Relaxed structures: Ni2Se

A uniaxial stress strained Ni2Se along [001]. Positive strain is tensile. The atoms and the rest of the lattice relaxed, so that the only stress is the imposed one.

Ni2Se (Cmcm), relaxed in r2SCAN+rVV10:
{"group": "Cmcm", "cell": {"a": 3.525, "b": 14.478, "c": 3.581}, "sites": [["Ni", "4c", 0, 0.0599, 0.75], ["Ni", "4c", 0, 0.4394, 0.75], ["Se", "4c", 0, 0.1605, 0.25]]}

Ni2Se (Cmcm), relaxed in rVV10:
{"group": "Cmcm", "cell": {"a": 3.599, "b": 14.624, "c": 3.652}, "sites": [["Ni", "4c", 0, 0.0607, 0.75], ["Ni", "4c", 0, 0.4385, 0.75], ["Se", "4c", 0, 0.1626, 0.25]]}

Ni2Se (Cmcm), -2% uniaxial strain along [001], relaxed in r2SCAN+rVV10:
{"group": "Cmcm", "cell": {"a": 3.536, "b": 14.626, "c": 3.51}, "sites": [["Ni", "4c", 0, 0.0591, 0.25], ["Ni", "4c", 0, 0.4383, 0.25], ["Se", "4c", 0, 0.1608, 0.75]]}

Ni2Se (Cmcm), -2% uniaxial strain along [001], relaxed in rVV10:
{"group": "Cmcm", "cell": {"a": 3.612, "b": 14.773, "c": 3.579}, "sites": [["Ni", "4c", 0, 0.0599, 0.25], ["Ni", "4c", 0, 0.4375, 0.25], ["Se", "4c", 0, 0.163, 0.75]]}

Ni2Se (Cmcm), -1% uniaxial strain along [001], relaxed in r2SCAN+rVV10:
{"group": "Cmcm", "cell": {"a": 3.53, "b": 14.554, "c": 3.546}, "sites": [["Ni", "4c", 0, 0.0595, 0.75], ["Ni", "4c", 0, 0.4388, 0.75], ["Se", "4c", 0, 0.1606, 0.25]]}

Ni2Se (Cmcm), -1% uniaxial strain along [001], relaxed in rVV10:
{"group": "Cmcm", "cell": {"a": 3.605, "b": 14.697, "c": 3.615}, "sites": [["Ni", "4c", 0, 0.0603, 0.75], ["Ni", "4c", 0, 0.438, 0.75], ["Se", "4c", 0, 0.1628, 0.25]]}

Ni2Se (Cmcm), +1% uniaxial strain along [001], relaxed in r2SCAN+rVV10:
{"group": "Cmcm", "cell": {"a": 3.521, "b": 14.405, "c": 3.617}, "sites": [["Ni", "4c", 0, 0.0603, 0.75], ["Ni", "4c", 0, 0.4399, 0.75], ["Se", "4c", 0, 0.1602, 0.25]]}

Ni2Se (Cmcm), +1% uniaxial strain along [001], relaxed in rVV10:
{"group": "Cmcm", "cell": {"a": 3.595, "b": 14.548, "c": 3.689}, "sites": [["Ni", "4c", 0, 0.0611, 0.75], ["Ni", "4c", 0, 0.4391, 0.75], ["Se", "4c", 0, 0.1624, 0.25]]}

Ni2Se (Cmcm), +2% uniaxial strain along [001], relaxed in r2SCAN+rVV10:
{"group": "Cmcm", "cell": {"a": 3.519, "b": 14.326, "c": 3.653}, "sites": [["Ni", "4c", 0, 0.0607, 0.75], ["Ni", "4c", 0, 0.4405, 0.75], ["Se", "4c", 0, 0.16, 0.25]]}

Ni2Se (Cmcm), +2% uniaxial strain along [001], relaxed in rVV10:
{"group": "Cmcm", "cell": {"a": 3.591, "b": 14.47, "c": 3.725}, "sites": [["Ni", "4c", 0, 0.0616, 0.75], ["Ni", "4c", 0, 0.4396, 0.75], ["Se", "4c", 0, 0.1623, 0.25]]}

Ni2Se (Cmcm), +2% uniaxial strain along [001], other dimensions held, relaxed in r2SCAN+rVV10:
{"group": "Cmcm", "cell": {"a": 3.525, "b": 14.481, "c": 3.653}, "sites": [["Ni", "4c", 0, 0.0601, 0.75], ["Ni", "4c", 0, 0.441, 0.75], ["Se", "4c", 0, 0.1584, 0.25]]}

Ni2Se (Cmcm), +2% uniaxial strain along [001], other dimensions held, relaxed in rVV10:
{"group": "Cmcm", "cell": {"a": 3.599, "b": 14.624, "c": 3.725}, "sites": [["Ni", "4c", 0, 0.0609, 0.75], ["Ni", "4c", 0, 0.4401, 0.75], ["Se", "4c", 0, 0.1607, 0.25]]}
